Crystal record: NiCdTi2O6 (R3)

This crystal was modelled from NiZnTi2O6 (R3; itself made from NiTiO3 by substitution) by replacing Zn by Cd.

Structure relaxed by PBEsol in the program VASP. Also run on that structure: the hybrid r2SCANh (VASP). Relaxed separately: the machine-learned potential CHGNet 0.3.0.

Computing times, on virtual CPUs of a shared server
Method | k-points | One run
PBEsol (VASP) | 6×6×6 | 2.9 min on 4 CPUs
r2SCANh (VASP) | 3×3×3 | 9.2 min on 16 CPUs
CHGNet 0.3.0 | n/a | under 1 s on 1 CPU
One run is the wall time to compute the 10-atom cell from scratch, at fixed geometry with those k-points, plus any analysis of its bands, orbitals and charges, which differs between methods.

In PBEsol, the valence edge lies off the points of symmetry and was only roughly located, which at times puts the hole mass 10% or more off. The spins were started parallel, and another order may lie lower.

The crystal is trigonal (R3). Its primitive cell in extended XYZ format, in Å:
10
Lattice="-1.4819 2.5666 -4.6899 2.9637 0 -4.6899 -1.4819 -2.5666 -4.6899" pbc="T T T"
O -1.815 0.953 -5.894
O 0.083 -2.049 -5.894
O 1.733 1.096 -5.894
O 1.554 -0.832 -8.084
O -0.056 1.762 -8.084
O -1.498 -0.93 -8.084
Ti 0 0 -12.04
Ti 0 0 -2.099
Ni 0 0 -9.134
Cd 0 0 -5.141

Ti has 6 O at 1.88 to 2.09 Å; Cd has 6 O at 2.18 to 2.39 Å; Ni has 6 O at 2.05 to 2.08 Å.

Property | Method and value
Band gap (eV) | PBEsol gives 1.16, r2SCANh gives 3.93
Formation energy (eV/atom) | PBEsol gives −2.244
Spin moment per atom (μB) | PBEsol gives 0.20, r2SCANh gives 0.20
Volume per atom (Å³) | PBEsol gives 10.70, CHGNet 0.3.0 gives 11.23
Bulk modulus (GPa) | CHGNet 0.3.0 gives 129
Harmonic-mean hole mass (m_e) | PBEsol gives 4.13

In PBEsol the valence edge is mainly Ni d; the conduction edge is mainly Ni d. With 8×8×8 k-points in place of 6×6×6, PBEsol gives a harmonic-mean hole mass of 4.61 m_e.

At 0 K, CHGNet 0.3.0 finds no imaginary vibration in a supercell of 80 atoms.